Relaxed structures: HfSi

Films of HfSi with (10-10) faces were cut to different thicknesses. Each has the bulk's composition, and bare surfaces. The in-plane lattice was held at the bulk's, and all atoms relaxed.

The (10-10) surface of HfSi (P63/mmc), 6.5 Å film, relaxed in PBE (VASP):
8
Lattice="3.7371 0 0 0 6.6494 0 0 0 18.3921" pbc="T T F"
Si 1.864 4.987 6.645
Hf 3.733 3.415 7.699
Hf 3.733 6.559 7.699
Si 1.864 1.662 8.469
Si 3.733 4.987 9.923
Hf 1.864 0.091 10.693
Hf 1.864 3.234 10.693
Si 3.733 1.662 11.747

The (10-10) surface of HfSi (P63/mmc), 9.7 Å film, relaxed in PBE (VASP):
12
Lattice="3.7371 0 0 0 6.6494 0 0 0 21.6269" pbc="T T F"
Si 1.863 4.987 6.639
Hf 3.731 3.396 7.674
Hf 3.731 6.578 7.674
Si 1.863 1.662 8.552
Si 3.731 4.987 9.81
Hf 1.863 0 10.813
Hf 1.863 3.325 10.813
Si 3.731 1.662 11.817
Si 1.863 4.987 13.075
Hf 3.731 0.071 13.953
Hf 3.731 3.254 13.953
Si 1.863 1.662 14.988

The (10-10) surface of HfSi (P63/mmc), 12.9 Å film, relaxed in PBE (VASP):
16
Lattice="3.7371 0 0 0 6.6494 0 0 0 24.8616" pbc="T T F"
Si 1.861 4.987 6.62
Hf 3.729 3.399 7.665
Hf 3.729 6.575 7.665
Si 1.861 1.662 8.556
Si 3.73 4.987 9.799
Hf 1.861 0.007 10.818
Hf 1.861 3.318 10.818
Si 3.73 1.662 11.88
Si 1.861 4.987 12.981
Hf 3.73 3.331 14.044
Hf 3.73 6.643 14.044
Si 1.861 1.662 15.063
Si 3.73 4.987 16.305
Hf 1.862 0.074 17.197
Hf 1.862 3.25 17.197
Si 3.73 1.662 18.242
